Relaxed structures: HfSiO4

Hydrostatic pressure was applied to HfSiO4. The atoms and the lattice relaxed at each pressure.

HfSiO4 (I41md), at 5 GPa, relaxed in r2SCAN (VASP):
{"group": "I4_1md", "cell": {"a": 6.328, "c": 5.941}, "sites": [["Hf", "4a", 0, 0, 0.9984], ["O", "8b", 0, 0.1879, 0.2846], ["O", "8b", 0, 0.1925, 0.7194], ["Si", "4a", 0, 0, 0.4936]]}

HfSiO4 (I41md), at 5 GPa, relaxed in LDA (VASP):
{"group": "I4_1md", "cell": {"a": 6.279, "c": 5.922}, "sites": [["Hf", "4a", 0, 0, 0.9978], ["O", "8b", 0, 0.1881, 0.2841], ["O", "8b", 0, 0.1939, 0.72], ["Si", "4a", 0, 0, 0.4939]]}

HfSiO4 (I41md), at 10 GPa, relaxed in r2SCAN (VASP):
{"group": "I4_1md", "cell": {"a": 6.281, "c": 5.922}, "sites": [["Hf", "4a", 0, 0, 0.998], ["O", "8b", 0, 0.188, 0.2847], ["O", "8b", 0, 0.1937, 0.7194], ["Si", "4a", 0, 0, 0.4938]]}

HfSiO4 (I41md), at 10 GPa, relaxed in LDA (VASP):
{"group": "I4_1md", "cell": {"a": 6.234, "c": 5.902}, "sites": [["Hf", "4a", 0, 0, 0.9974], ["O", "8b", 0, 0.1882, 0.2842], ["O", "8b", 0, 0.1949, 0.72], ["Si", "4a", 0, 0, 0.4942]]}

HfSiO4 (I41md), at 15 GPa, relaxed in r2SCAN (VASP):
{"group": "I4_1md", "cell": {"a": 6.238, "c": 5.903}, "sites": [["Hf", "4a", 0, 0, 0.9976], ["O", "8b", 0, 0.1881, 0.2848], ["O", "8b", 0, 0.1946, 0.7194], ["Si", "4a", 0, 0, 0.494]]}

HfSiO4 (I41md), at 15 GPa, relaxed in LDA (VASP):
{"group": "I4_1md", "cell": {"a": 6.193, "c": 5.883}, "sites": [["Hf", "4a", 0, 0, 0.997], ["O", "8b", 0, 0.1882, 0.2844], ["O", "8b", 0, 0.1958, 0.7199], ["Si", "4a", 0, 0, 0.4945]]}

HfSiO4 (I41md), at 20 GPa, relaxed in r2SCAN (VASP):
{"group": "I4_1md", "cell": {"a": 6.199, "c": 5.885}, "sites": [["Hf", "4a", 0, 0, 0.9973], ["O", "8b", 0, 0.1881, 0.2848], ["O", "8b", 0, 0.1954, 0.7194], ["Si", "4a", 0, 0, 0.4942]]}

HfSiO4 (I41md), at 20 GPa, relaxed in LDA (VASP):
{"group": "I4_1md", "cell": {"a": 6.155, "c": 5.864}, "sites": [["Hf", "4a", 0, 0, 0.9966], ["O", "8b", 0, 0.1882, 0.2845], ["O", "8b", 0, 0.1965, 0.7198], ["Si", "4a", 0, 0, 0.4948]]}
